Relaxed structures: MnGa4

Biaxial strain was applied to MnGa4 in the (001) plane. Positive strain is tensile. The atoms and the rest of the lattice relaxed, so that the only stress is the imposed one.

MnGa4 (Im-3m), spin-polarized, relaxed in HISS:
{"group": "Im-3m", "cell": {"a": 5.672}, "sites": [["Ga", "8c", 0.25, 0.25, 0.25], ["Mn", "2a", 0, 0, 0]]}

MnGa4 (Im-3m), -1% biaxial strain in the (001) plane, spin-polarized, relaxed in r2SCAN:
{"group": "I4/mmm", "cell": {"a": 5.516, "c": 5.609}, "sites": [["Ga", "8f", 0.25, 0.25, 0.25], ["Mn", "2a", 0, 0, 0]]}

MnGa4 (Im-3m), -1% biaxial strain in the (001) plane, spin-polarized, relaxed in PBEsol:
{"group": "I4/mmm", "cell": {"a": 5.462, "c": 5.558}, "sites": [["Ga", "8f", 0.25, 0.25, 0.25], ["Mn", "2a", 0, 0, 0]]}

MnGa4 (Im-3m), -1% biaxial strain in the (001) plane, spin-polarized, relaxed in r2SCAN+rVV10:
{"group": "I4/mmm", "cell": {"a": 5.495, "c": 5.588}, "sites": [["Ga", "8f", 0.25, 0.25, 0.25], ["Mn", "2a", 0, 0, 0]]}

MnGa4 (Im-3m), -1% biaxial strain in the (001) plane, spin-polarized, relaxed in HISS:
{"group": "I4/mmm", "cell": {"a": 5.616, "c": 5.718}, "sites": [["Ga", "8f", 0.25, 0.25, 0.25], ["Mn", "2a", 0, 0, 0]]}

MnGa4 (Im-3m), +1% biaxial strain in the (001) plane, spin-polarized, relaxed in r2SCAN:
{"group": "I4/mmm", "cell": {"a": 5.628, "c": 5.538}, "sites": [["Ga", "8f", 0.25, 0.25, 0.25], ["Mn", "2a", 0, 0, 0]]}

MnGa4 (Im-3m), +1% biaxial strain in the (001) plane, spin-polarized, relaxed in PBEsol:
{"group": "I4/mmm", "cell": {"a": 5.572, "c": 5.48}, "sites": [["Ga", "8f", 0.25, 0.25, 0.25], ["Mn", "2a", 0, 0, 0]]}

MnGa4 (Im-3m), +1% biaxial strain in the (001) plane, spin-polarized, relaxed in r2SCAN+rVV10:
{"group": "I4/mmm", "cell": {"a": 5.606, "c": 5.517}, "sites": [["Ga", "8f", 0.25, 0.25, 0.25], ["Mn", "2a", 0, 0, 0]]}

MnGa4 (Im-3m), +1% biaxial strain in the (001) plane, spin-polarized, relaxed in HISS:
{"group": "I4/mmm", "cell": {"a": 5.729, "c": 5.626}, "sites": [["Ga", "8f", 0.25, 0.25, 0.25], ["Mn", "2a", 0, 0, 0]]}

MnGa4 (Im-3m), +2% biaxial strain in the (001) plane, spin-polarized, relaxed in r2SCAN:
{"group": "I4/mmm", "cell": {"a": 5.683, "c": 5.508}, "sites": [["Ga", "8f", 0.25, 0.25, 0.25], ["Mn", "2a", 0, 0, 0]]}

MnGa4 (Im-3m), +2% biaxial strain in the (001) plane, spin-polarized, relaxed in PBEsol:
{"group": "I4/mmm", "cell": {"a": 5.627, "c": 5.448}, "sites": [["Ga", "8f", 0.25, 0.25, 0.25], ["Mn", "2a", 0, 0, 0]]}

MnGa4 (Im-3m), +2% biaxial strain in the (001) plane, spin-polarized, relaxed in r2SCAN+rVV10:
{"group": "I4/mmm", "cell": {"a": 5.662, "c": 5.487}, "sites": [["Ga", "8f", 0.25, 0.25, 0.25], ["Mn", "2a", 0, 0, 0]]}

MnGa4 (Im-3m), +2% biaxial strain in the (001) plane, spin-polarized, relaxed in HISS:
{"group": "I4/mmm", "cell": {"a": 5.786, "c": 5.593}, "sites": [["Ga", "8f", 0.25, 0.25, 0.25], ["Mn", "2a", 0, 0, 0]]}

MnGa4 (Im-3m), +2% biaxial strain in the (001) plane, spin-polarized, relaxed in HSE06:
{"group": "I4/mmm", "cell": {"a": 5.774, "c": 5.595}, "sites": [["Ga", "8f", 0.25, 0.25, 0.25], ["Mn", "2a", 0, 0, 0]]}

MnGa4 (Im-3m), +2% biaxial strain in the (001) plane, other dimensions held, spin-polarized, relaxed in r2SCAN:
{"group": "I4/mmm", "cell": {"a": 5.683, "c": 5.572}, "sites": [["Ga", "8f", 0.25, 0.25, 0.25], ["Mn", "2a", 0, 0, 0]]}

MnGa4 (Im-3m), +2% biaxial strain in the (001) plane, other dimensions held, spin-polarized, relaxed in PBEsol:
{"group": "I4/mmm", "cell": {"a": 5.627, "c": 5.517}, "sites": [["Ga", "8f", 0.25, 0.25, 0.25], ["Mn", "2a", 0, 0, 0]]}

MnGa4 (Im-3m), +2% biaxial strain in the (001) plane, other dimensions held, spin-polarized, relaxed in r2SCAN+rVV10:
{"group": "I4/mmm", "cell": {"a": 5.662, "c": 5.551}, "sites": [["Ga", "8f", 0.25, 0.25, 0.25], ["Mn", "2a", 0, 0, 0]]}

MnGa4 (Im-3m), +2% biaxial strain in the (001) plane, other dimensions held, spin-polarized, relaxed in HISS:
{"group": "I4/mmm", "cell": {"a": 5.786, "c": 5.672}, "sites": [["Ga", "8f", 0.25, 0.25, 0.25], ["Mn", "2a", 0, 0, 0]]}
